Relaxed structures: Yb9Si14Ge

A second Ge atom was put on Si sites at different distances from the first, in Ge-doped Yb3Si5. All runs used one cell of 24 atoms, in which the atoms and the lattice relaxed.

Yb9Si14Ge (R3), relaxed in r2SCAN:
{"group": "R3", "cell": {"a": 11.495, "c": 12.423}, "sites": [["Ge", "3a", 0, 0, 0.1656], ["Si", "3a", 0, 0, 0.5002], ["Si", "3a", 0, 0, 0.8338], ["Si", "9b", 0.0017, 0.6678, 0.1666], ["Si", "9b", 0.0877, 0.515, 0.8332], ["Si", "9b", 0.0939, 0.2379, 0.5001], ["Si", "9b", 0.0947, 0.5243, 0.5003], ["Yb", "9b", 0.2145, 0.7625, 0.9997], ["Yb", "9b", 0.2147, 0.1178, 0.6677], ["Yb", "9b", 0.2147, 0.7645, 0.666]]}

Yb9Si14Ge (R3), relaxed in PBEsol:
{"group": "R3", "cell": {"a": 11.132, "c": 12.423}, "sites": [["Ge", "3a", 0, 0, 0.4991], ["Si", "3a", 0, 0, 0.1669], ["Si", "3a", 0, 0, 0.8336], ["Si", "9b", 0.0001, 0.6646, 0.1666], ["Si", "9b", 0.0775, 0.4933, 0.1668], ["Si", "9b", 0.0848, 0.2471, 0.8334], ["Si", "9b", 0.085, 0.5054, 0.8335], ["Yb", "9b", 0.2115, 0.7581, 0.9989], ["Yb", "9b", 0.2116, 0.1212, 0.001], ["Yb", "9b", 0.2116, 0.7567, 0.3333]]}

Yb9Si13Ge2 (P1), close pair, relaxed in r2SCAN:
24
Lattice="-6.658 -0.0023 -4.138 3.3307 5.7844 -4.1377 3.3268 -5.7821 -4.1377" pbc="T T T"
Si -0.953 -1.691 -10.351
Si -0.96 1.703 -10.354
Ge 1.718 -0.036 -10.343
Yb -2.142 -3.714 -8.281
Yb 1.186 -2.071 -8.264
Yb -2.337 0.004 -8.297
Yb 4.33 -0.008 -8.265
Yb 1.167 2.057 -8.263
Yb -2.149 3.715 -8.299
Si 2.437 -4.152 -6.203
Ge 0.003 -3.839 -6.188
Si -3.308 -1.907 -6.207
Si 3.332 -1.936 -6.208
Si -0.936 -1.564 -6.203
Si -4.743 0.005 -6.208
Si 1.921 -0.008 -6.212
Si -0.949 1.642 -6.206
Si -3.318 1.915 -6.21
Si 3.327 1.925 -6.216
Si -0.009 3.841 -6.2
Si 2.36 4.107 -6.207
Yb 1.185 -2.025 -4.126
Yb -2.357 -0.002 -4.126
Yb 1.187 2.037 -4.145

Yb9Si13Ge2 (P1), close pair, relaxed in PBEsol:
24
Lattice="-6.4629 -0.0003 -4.1324 3.2317 5.6015 -4.1324 3.2312 -5.6011 -4.1323" pbc="T T T"
Si -0.866 -1.512 -10.336
Ge 1.506 -0.024 -10.334
Si -0.865 1.521 -10.337
Yb -2.047 -3.544 -8.268
Yb 1.181 -2.054 -8.267
Yb -2.34 0.002 -8.291
Yb 1.166 2.049 -8.254
Yb -2.052 3.547 -8.282
Yb 4.136 -0.01 -8.244
Ge 0.027 -3.711 -6.182
Si 3.213 -1.897 -6.199
Si -3.202 -1.838 -6.199
Si -0.797 -1.331 -6.203
Si -4.791 0.009 -6.191
Si 1.678 -0.011 -6.207
Si -0.833 1.432 -6.202
Si -3.221 1.849 -6.204
Si 3.216 1.871 -6.204
Si 0.005 3.722 -6.193
Si 2.388 4.152 -6.194
Yb 1.179 -2.011 -4.113
Yb -2.343 0 -4.126
Yb 1.18 2.026 -4.14
Si -0.75 1.365 -2.061

Yb9Si13Ge2 (Cm), middle pair, relaxed in r2SCAN:
{"group": "Cm", "cell": {"a": 10.627, "b": 11.436, "c": 7.806, "beta": 96.14}, "sites": [["Ge", "4b", 0.4974, 0.3348, 0.5017], ["Si", "2a", 0.095, 0.5, 0.3112], ["Si", "2a", 0.2595, 0, 0.982], ["Si", "2a", 0.4141, 0.5, 0.6711], ["Si", "4b", 0.1232, 0.1355, 0.2542], ["Si", "4b", 0.1676, 0.3321, 0.166], ["Si", "4b", 0.2882, 0.3589, 0.9243], ["Si", "4b", 0.3345, 0.1652, 0.832], ["Si", "4b", 0.4539, 0.1312, 0.5919], ["Yb", "2a", 0.0502, 0.5, 0.9059], ["Yb", "2a", 0.213, 0, 0.5721], ["Yb", "2a", 0.3809, 0.5, 0.2333], ["Yb", "4b", 0.0607, 0.1796, 0.8817], ["Yb", "4b", 0.2242, 0.3207, 0.5467], ["Yb", "4b", 0.3939, 0.1775, 0.2137]]}

Yb9Si13Ge2 (Cm), middle pair, relaxed in PBEsol:
{"group": "Cm", "cell": {"a": 10.502, "b": 11.16, "c": 7.659, "beta": 95.0}, "sites": [["Ge", "4b", 0.0023, 0.1641, 0.4985], ["Si", "2a", 0.0941, 0, 0.3114], ["Si", "2a", 0.2477, 0.5, 0.0044], ["Si", "2a", 0.4126, 0, 0.6735], ["Si", "4b", 0.0416, 0.3792, 0.4162], ["Si", "4b", 0.1651, 0.3353, 0.1686], ["Si", "4b", 0.2093, 0.1332, 0.0815], ["Si", "4b", 0.3333, 0.1682, 0.8331], ["Si", "4b", 0.3728, 0.3767, 0.7538], ["Yb", "2a", 0.1219, 0, 0.7639], ["Yb", "2a", 0.2875, 0.5, 0.4242], ["Yb", "2a", 0.4519, 0, 0.0895], ["Yb", "4b", 0.1053, 0.3188, 0.789], ["Yb", "4b", 0.2742, 0.1828, 0.4552], ["Yb", "4b", 0.4381, 0.3173, 0.1207]]}

Yb9Si13Ge2 (R3), far pair, relaxed in r2SCAN:
{"group": "R3", "cell": {"a": 11.461, "c": 12.478}, "sites": [["Ge", "3a", 0, 0, 0.1661], ["Ge", "3a", 0, 0, 0.4993], ["Si", "3a", 0, 0, 0.8341], ["Si", "9b", 0.0007, 0.6686, 0.4999], ["Si", "9b", 0.086, 0.5136, 0.8334], ["Si", "9b", 0.0871, 0.5116, 0.1666], ["Si", "9b", 0.0939, 0.5215, 0.5003], ["Yb", "9b", 0.2136, 0.7623, 0.9989], ["Yb", "9b", 0.2137, 0.1188, 0.6675], ["Yb", "9b", 0.2146, 0.7634, 0.667]]}

Yb9Si13Ge2 (R3), far pair, relaxed in PBEsol:
{"group": "R3", "cell": {"a": 11.155, "c": 12.444}, "sites": [["Ge", "3a", 0, 0, 0.4995], ["Ge", "3a", 0, 0, 0.8328], ["Si", "3a", 0, 0, 0.1672], ["Si", "9b", 0.0016, 0.6668, 0.4999], ["Si", "9b", 0.0781, 0.4964, 0.1669], ["Si", "9b", 0.0793, 0.4957, 0.5], ["Si", "9b", 0.0862, 0.506, 0.8334], ["Yb", "9b", 0.2113, 0.7578, 0.3324], ["Yb", "9b", 0.2115, 0.1215, 0.0009], ["Yb", "9b", 0.2117, 0.758, 0.9999]]}
